Relaxed structures: Ni5SiP

In Ni5SiP, every Ni atom was replaced by Pt or Au. Each began in the structure of Ni5SiP, and the atoms and the lattice relaxed within its symmetry.

Ni5SiP (P4/mmm), relaxed in r2SCAN+rVV10:
{"group": "P4/mmm", "cell": {"a": 3.552, "c": 6.008}, "sites": [["Ni", "1a", 0, 0, 0], ["Ni", "4i", 0, 0.5, 0.2799], ["P", "1b", 0, 0, 0.5], ["Si", "1c", 0.5, 0.5, 0]]}

Pt5SiP (P4/mmm), unstable to distortion according to a learned potential, relaxed in r2SCAN+rVV10:
{"group": "P4/mmm", "cell": {"a": 3.873, "c": 6.894}, "sites": [["P", "1b", 0, 0, 0.5], ["Pt", "1a", 0, 0, 0], ["Pt", "4i", 0, 0.5, 0.2881], ["Si", "1c", 0.5, 0.5, 0]]}

Au5SiP (P4/mmm), unstable to distortion according to a learned potential, relaxed in r2SCAN+rVV10:
{"group": "P4/mmm", "cell": {"a": 4.234, "c": 6.831}, "sites": [["Au", "1a", 0, 0, 0], ["Au", "4i", 0, 0.5, 0.2774], ["P", "1b", 0, 0, 0.5], ["Si", "1c", 0.5, 0.5, 0]]}
